Relaxed structures: Y2NBr3

In Y2NBr3 at 3 GPa, every Y atom was replaced by Sc or La. Each began in the structure of Y2NBr3, and the atoms and the lattice relaxed at 3 GPa within its symmetry.

Sc2NBr3 (Ibam), at 3 GPa, relaxed in r2SCAN (VASP):
{"group": "Ibam", "cell": {"a": 6.576, "b": 12.393, "c": 6.002}, "sites": [["Br", "4b", 0, 0.5, 0.25], ["Br", "8j", 0.1633, 0.2123, 0.5], ["N", "4a", 0, 0, 0.25], ["Sc", "8j", 0.1609, 0.0848, 0]]}

Sc2NBr3 (Ibam), at 3 GPa, relaxed in PBEsol (VASP):
{"group": "Ibam", "cell": {"a": 6.476, "b": 12.332, "c": 5.908}, "sites": [["Br", "4b", 0, 0.5, 0.25], ["Br", "8j", 0.1702, 0.2095, 0.5], ["N", "4a", 0, 0, 0.25], ["Sc", "8j", 0.1614, 0.0855, 0]]}

La2NBr3 (Ibam), at 3 GPa, relaxed in r2SCAN (VASP):
{"group": "Ibam", "cell": {"a": 7.104, "b": 14.018, "c": 6.276}, "sites": [["Br", "4b", 0, 0.5, 0.25], ["Br", "8j", 0.2033, 0.1938, 0.5], ["La", "8j", 0.1711, 0.0914, 0], ["N", "4a", 0, 0, 0.25]]}

La2NBr3 (Ibam), at 3 GPa, relaxed in PBEsol (VASP):
{"group": "Ibam", "cell": {"a": 6.969, "b": 13.891, "c": 6.178}, "sites": [["Br", "4b", 0, 0.5, 0.25], ["Br", "8j", 0.2094, 0.1922, 0.5], ["La", "8j", 0.1724, 0.0925, 0], ["N", "4a", 0, 0, 0.25]]}
